Relaxed structures: YSe

In YSe, one Se atom in 16 was replaced by P, S or Te. All runs used one cell of 32 atoms, in which the atoms and the lattice relaxed.

P substituting for Se in YSe (Fm-3m), 1 in 16, relaxed in r2SCAN (VASP):
{"group": "Im-3m", "cell": {"a": 11.514}, "sites": [["P", "2a", 0, 0, 0], ["Se", "6b", 0, 0, 0.5], ["Se", "24h", 0, 0.2503, 0.2503], ["Y", "8c", 0.25, 0.25, 0.25], ["Y", "12d", 0, 0.25, 0.5], ["Y", "12e", 0, 0, 0.2378]]}

P substituting for Se in YSe (Fm-3m), 1 in 16, relaxed in PBE (VASP):
{"group": "Im-3m", "cell": {"a": 11.534}, "sites": [["P", "2a", 0, 0, 0], ["Se", "6b", 0, 0, 0.5], ["Se", "24h", 0, 0.2502, 0.2502], ["Y", "8c", 0.25, 0.25, 0.25], ["Y", "12d", 0, 0.25, 0.5], ["Y", "12e", 0, 0, 0.2379]]}

S substituting for Se in YSe (Fm-3m), 1 in 16, relaxed in r2SCAN (VASP):
{"group": "Im-3m", "cell": {"a": 11.495}, "sites": [["S", "2a", 0, 0, 0], ["Se", "6b", 0, 0, 0.5], ["Se", "24h", 0, 0.25, 0.25], ["Y", "8c", 0.25, 0.25, 0.25], ["Y", "12d", 0, 0.25, 0.5], ["Y", "12e", 0, 0, 0.2378]]}

S substituting for Se in YSe (Fm-3m), 1 in 16, relaxed in PBE (VASP):
{"group": "Im-3m", "cell": {"a": 11.516}, "sites": [["S", "2a", 0, 0, 0], ["Se", "6b", 0, 0, 0.5], ["Se", "24h", 0, 0.25, 0.25], ["Y", "8c", 0.25, 0.25, 0.25], ["Y", "12d", 0, 0.25, 0.5], ["Y", "12e", 0, 0, 0.2379]]}

Te substituting for Se in YSe (Fm-3m), 1 in 16, relaxed in r2SCAN (VASP):
{"group": "Im-3m", "cell": {"a": 11.576}, "sites": [["Se", "6b", 0, 0, 0.5], ["Se", "24h", 0, 0.25, 0.25], ["Te", "2a", 0, 0, 0], ["Y", "8c", 0.25, 0.25, 0.25], ["Y", "12d", 0, 0.25, 0.5], ["Y", "12e", 0, 0, 0.2617]]}

Te substituting for Se in YSe (Fm-3m), 1 in 16, relaxed in PBE (VASP):
{"group": "Im-3m", "cell": {"a": 11.597}, "sites": [["Se", "6b", 0, 0, 0.5], ["Se", "24h", 0, 0.2499, 0.2499], ["Te", "2a", 0, 0, 0], ["Y", "8c", 0.25, 0.25, 0.25], ["Y", "12d", 0, 0.25, 0.5], ["Y", "12e", 0, 0, 0.2617]]}
